Hexagonal MoReSe4 from first principles

This crystal was derived from MoReS4 (P-6m2; itself made from MoS2 by substitution) by replacing S by Se.

rVV10: plane-wave DFT (our DFT code), gave the structure
LDA: plane-wave DFT (VASP), at the rVV10 geometry

Computing times, on virtual CPUs of a shared Intel Xeon (Granite Rapids) server
Method | k-points | One run
rVV10 (our DFT code) | 13×13×3 | 1.9 min on 2 CPUs
LDA (VASP) | 13×13×3 | not given
One run is the wall time to compute the 6-atom cell from scratch, at fixed geometry with those k-points, plus any analysis of its bands, orbitals and charges, which differs between methods.

A machine-learned potential finds that this structure, once disturbed, distorts and gains at least 49 meV per atom. The density of states is a broadened average over interpolated bands, and can be 20% or more from the value at the Fermi level itself. Bulk MoReSe4 was computed with parallel spins. At its relaxed geometry under rVV10, the lower of two antiparallel starts ends within 15 meV per magnetic atom, so the true order is left open. The geometry comes from the rVV10 functional, which tends to make lattice constants too large, by up to about 3%.

The crystal is hexagonal (P-6m2). Its primitive cell in extended XYZ format, in Å:
6
Lattice="3.3817 0 0 -1.6908 2.9286 0 0 0 12.9128" pbc="T T T"
Se 1.691 0.976 4.811
Se 0 1.952 1.681
Se 1.691 0.976 8.102
Se 0 1.952 11.232
Mo 1.691 0.976 0
Re 0 1.952 6.456

Property | Method and value
Formation energy (eV/atom) | rVV10 gives −0.303
Spin moment per atom (μB) | rVV10 gives 0.10, LDA gives 0.00
Volume per atom (Å³) | rVV10 gives 21.31
Density of states at E_F (states/eV per atom) | rVV10 gives 0.55, LDA gives 0.85

It has no band gap in rVV10, and the states at the Fermi level are mainly Re d.